Relaxed structures: BaAu5

In BaAu5, every Ba atom was replaced by K, Rb or Sr. Each began in the structure of BaAu5, and the atoms and the lattice relaxed within its symmetry.

BaAu5 (P6/mmm), relaxed in LDA (our DFT code):
{"group": "P6/mmm", "cell": {"a": 5.676, "c": 4.467}, "sites": [["Au", "2c", "1/3", "2/3", 0], ["Au", "3g", 0, 0.5, 0.5], ["Ba", "1a", 0, 0, 0]]}

KAu5 (P6/mmm), relaxed in LDA (our DFT code):
{"group": "P6/mmm", "cell": {"a": 5.599, "c": 4.442}, "sites": [["Au", "2c", "1/3", "2/3", 0], ["Au", "3g", 0, 0.5, 0.5], ["K", "1a", 0, 0, 0]]}

RbAu5 (P6/mmm), relaxed in LDA (our DFT code):
{"group": "P6/mmm", "cell": {"a": 5.686, "c": 4.408}, "sites": [["Au", "2c", "1/3", "2/3", 0], ["Au", "3g", 0, 0.5, 0.5], ["Rb", "1a", 0, 0, 0]]}

SrAu5 (P6/mmm), relaxed in LDA (our DFT code):
{"group": "P6/mmm", "cell": {"a": 5.535, "c": 4.537}, "sites": [["Au", "2c", "1/3", "2/3", 0], ["Au", "3g", 0, 0.5, 0.5], ["Sr", "1a", 0, 0, 0]]}

RbAu5 (P6/mmm), held on the lattice of BaAu5, relaxed in LDA (our DFT code):
{"group": "P6/mmm", "cell": {"a": 5.675, "c": 4.467}, "sites": [["Au", "2c", "1/3", "2/3", 0], ["Au", "3g", 0, 0.5, 0.5], ["Rb", "1a", 0, 0, 0]]}

RbAu5 (P6/mmm), held on the lattice of BaAu5, relaxed in PBE (VASP):
{"group": "P6/mmm", "cell": {"a": 5.906, "c": 4.536}, "sites": [["Au", "2c", "1/3", "2/3", 0], ["Au", "3g", 0, 0.5, 0.5], ["Rb", "1a", 0, 0, 0]]}
